InTiTe2 (P4/mmm)

InTiTe2 was derived from InGeTe2 (R-3m) by rearranging the Ge and In atoms into a pattern of space group P4/mmm, then replacing Ge by Ti.

VASP relaxed the cell in r2SCAN, with PBE PAW potentials (Ti_sv, In_d, Te), a 500 eV cutoff, Gaussian smearing of 0.1 eV. That geometry also served for the hybrid HSE06 (VASP). A copy was also relaxed with PBEsol (Quantum ESPRESSO) and the machine-learned potential SevenNet-0.

Computing times, on virtual CPUs of a shared AMD EPYC server
Method | k-points | One run
r2SCAN (VASP) | 9×9×6 | not given
PBEsol (Quantum ESPRESSO) | 9×9×6 | 2.5 min on 8 CPUs
r2SCAN+SOC (VASP) | 9×9×6 | not given
SCAN (VASP) | 9×9×6 | not given
mBEEF (VASP) | 9×9×6 | not given
HSE06 (VASP) | 8×8×6 | not given
RPA@PBEsol (VASP) | n/a | not given
SevenNet-0 | n/a | under 1 s on 1 CPU
One run is the wall time to compute the 4-atom cell from scratch, at fixed geometry with those k-points, plus any analysis of its bands, orbitals and charges, which differs between methods. HSE06 (VASP) takes its exact exchange from every second k-point along each axis. The RPA's time for a cell covers about twenty starts of its program, on the primitive cell and several k-meshes, which count as one run.

A machine-learned potential finds that this structure, once disturbed, distorts and gains at least 6 meV per atom. r2SCAN tends to overstate a metal's moments. The Fermi velocity is from interpolated bands, which at times puts it 10 to 20% too low. HSE06 tends to make a metal's bands too wide and its moments too large, so a GGA is often nearer to measurement. The density of states is a broadened average over interpolated bands, and can be 20% or more from the value at the Fermi level itself. The spins were started parallel, and another order may lie lower.

The crystal is tetragonal (P4/mmm). Its primitive cell in extended XYZ format, in Å:
4
Lattice="2.1349 1.2278 -3.4727 -2.1266 3.6881 -0.0034 4.3073 2.4868 3.5272" pbc="T T T"
Ti 2.158 3.701 0.026
In 0 0 0
Te 0.004 2.458 -1.738
Te 2.154 1.243 1.764

At 0 K, SevenNet-0 finds it unstable, with imaginary vibration at the zone centre (down to 32i cm⁻¹). The RPA's numerical error is about 5 meV per atom in a crystal with a clear gap and 15 in one without (40 in a magnetic metal), or at times three times that, so it doesn't resolve smaller differences. In RPA@PBEsol (VASP), at the r2SCAN geometry and so with some strain energy, this crystal's formation energy from the elements is −0.386 eV/atom.

Formation energy (eV/atom): r2SCAN gives −0.460, PBEsol gives −0.249, SevenNet-0 gives −0.282
Spin moment per atom (μB): r2SCAN gives 0.51, HSE06 gives 0.48, PBEsol gives 0.44
Volume per atom (Å³): r2SCAN gives 27.63, PBEsol gives 26.04, SevenNet-0 gives 27.53
Bulk modulus (GPa): SevenNet-0 gives 51
Density of states at E_F (states/eV per atom): r2SCAN gives 0.46, HSE06 gives 0.23, PBEsol gives 0.98
Mean Fermi velocity (10⁵ m/s): r2SCAN gives 5.5, PBEsol gives 3.5

It has no band gap in r2SCAN, and the states at the Fermi level are mainly Ti d. It has none in HSE06 either.